Relaxed structures: Zn8S5Se3

In Zn8S5Se3, every Zn atom was replaced by Mg or Cd. Each began in the structure of Zn8S5Se3, and the atoms and the lattice relaxed within its symmetry.

Zn8S5Se3 (P3m1), relaxed in PBEsol (our DFT code):
{"group": "P3m1", "cell": {"a": 3.859, "c": 25.264}, "sites": [["S", "1b", "1/3", "2/3", 0.2188], ["S", "1b", "1/3", "2/3", 0.8455], ["S", "1c", "2/3", "1/3", 0.3403], ["S", "1c", "2/3", "1/3", 0.7241], ["S", "1c", "2/3", "1/3", 0.9665], ["Se", "1a", 0, 0, 0.0918], ["Se", "1a", 0, 0, 0.597], ["Se", "1b", "1/3", "2/3", 0.4656], ["Zn", "1a", 0, 0, 0.5009], ["Zn", "1a", 0, 0, 0.9953], ["Zn", "1b", "1/3", "2/3", 0.1273], ["Zn", "1b", "1/3", "2/3", 0.3691], ["Zn", "1b", "1/3", "2/3", 0.7533], ["Zn", "1c", "2/3", "1/3", 0.248], ["Zn", "1c", "2/3", "1/3", 0.6325], ["Zn", "1c", "2/3", "1/3", 0.8745]]}

Zn8S5Se3 (P3m1), relaxed in PBE (VASP):
{"group": "P3m1", "cell": {"a": 3.927, "c": 25.696}, "sites": [["S", "1b", "1/3", "2/3", 0.2188], ["S", "1b", "1/3", "2/3", 0.8455], ["S", "1c", "2/3", "1/3", 0.3402], ["S", "1c", "2/3", "1/3", 0.724], ["S", "1c", "2/3", "1/3", 0.9665], ["Se", "1a", 0, 0, 0.092], ["Se", "1a", 0, 0, 0.597], ["Se", "1b", "1/3", "2/3", 0.4656], ["Zn", "1a", 0, 0, 0.5007], ["Zn", "1a", 0, 0, 0.9954], ["Zn", "1b", "1/3", "2/3", 0.1273], ["Zn", "1b", "1/3", "2/3", 0.369], ["Zn", "1b", "1/3", "2/3", 0.7534], ["Zn", "1c", "2/3", "1/3", 0.248], ["Zn", "1c", "2/3", "1/3", 0.6324], ["Zn", "1c", "2/3", "1/3", 0.8746]]}

Mg8S5Se3 (P3m1), relaxed in PBEsol (our DFT code):
{"group": "P3m1", "cell": {"a": 4.077, "c": 26.512}, "sites": [["Mg", "1a", 0, 0, 0.5004], ["Mg", "1a", 0, 0, 0.9948], ["Mg", "1b", "1/3", "2/3", 0.1272], ["Mg", "1b", "1/3", "2/3", 0.368], ["Mg", "1b", "1/3", "2/3", 0.7538], ["Mg", "1c", "2/3", "1/3", 0.2482], ["Mg", "1c", "2/3", "1/3", 0.6328], ["Mg", "1c", "2/3", "1/3", 0.8737], ["S", "1b", "1/3", "2/3", 0.2196], ["S", "1b", "1/3", "2/3", 0.8459], ["S", "1c", "2/3", "1/3", 0.3403], ["S", "1c", "2/3", "1/3", 0.7252], ["S", "1c", "2/3", "1/3", 0.9662], ["Se", "1a", 0, 0, 0.0918], ["Se", "1a", 0, 0, 0.5974], ["Se", "1b", "1/3", "2/3", 0.4651]]}

Mg8S5Se3 (P3m1), relaxed in r2SCAN (our DFT code):
{"group": "P3m1", "cell": {"a": 4.084, "c": 26.576}, "sites": [["Mg", "1a", 0, 0, 0.5004], ["Mg", "1a", 0, 0, 0.995], ["Mg", "1b", "1/3", "2/3", 0.1271], ["Mg", "1b", "1/3", "2/3", 0.3684], ["Mg", "1b", "1/3", "2/3", 0.7537], ["Mg", "1c", "2/3", "1/3", 0.2483], ["Mg", "1c", "2/3", "1/3", 0.6325], ["Mg", "1c", "2/3", "1/3", 0.8738], ["S", "1b", "1/3", "2/3", 0.2195], ["S", "1b", "1/3", "2/3", 0.8457], ["S", "1c", "2/3", "1/3", 0.3403], ["S", "1c", "2/3", "1/3", 0.7248], ["S", "1c", "2/3", "1/3", 0.9663], ["Se", "1a", 0, 0, 0.092], ["Se", "1a", 0, 0, 0.5973], ["Se", "1b", "1/3", "2/3", 0.4654]]}

Cd8S5Se3 (P3m1), relaxed in PBEsol (our DFT code):
{"group": "P3m1", "cell": {"a": 4.186, "c": 27.353}, "sites": [["Cd", "1a", 0, 0, 0.5008], ["Cd", "1a", 0, 0, 0.9954], ["Cd", "1b", "1/3", "2/3", 0.1271], ["Cd", "1b", "1/3", "2/3", 0.3691], ["Cd", "1b", "1/3", "2/3", 0.7532], ["Cd", "1c", "2/3", "1/3", 0.2481], ["Cd", "1c", "2/3", "1/3", 0.6323], ["Cd", "1c", "2/3", "1/3", 0.8742], ["S", "1b", "1/3", "2/3", 0.2193], ["S", "1b", "1/3", "2/3", 0.8456], ["S", "1c", "2/3", "1/3", 0.3405], ["S", "1c", "2/3", "1/3", 0.7244], ["S", "1c", "2/3", "1/3", 0.9666], ["Se", "1a", 0, 0, 0.0917], ["Se", "1a", 0, 0, 0.5968], ["Se", "1b", "1/3", "2/3", 0.4654]]}

Cd8S5Se3 (P3m1), relaxed in PBE (VASP):
{"group": "P3m1", "cell": {"a": 4.266, "c": 27.876}, "sites": [["Cd", "1a", 0, 0, 0.5008], ["Cd", "1a", 0, 0, 0.9955], ["Cd", "1b", "1/3", "2/3", 0.127], ["Cd", "1b", "1/3", "2/3", 0.3692], ["Cd", "1b", "1/3", "2/3", 0.7532], ["Cd", "1c", "2/3", "1/3", 0.2481], ["Cd", "1c", "2/3", "1/3", 0.6321], ["Cd", "1c", "2/3", "1/3", 0.8742], ["S", "1b", "1/3", "2/3", 0.2192], ["S", "1b", "1/3", "2/3", 0.8456], ["S", "1c", "2/3", "1/3", 0.3405], ["S", "1c", "2/3", "1/3", 0.7243], ["S", "1c", "2/3", "1/3", 0.9666], ["Se", "1a", 0, 0, 0.0918], ["Se", "1a", 0, 0, 0.5968], ["Se", "1b", "1/3", "2/3", 0.4655]]}
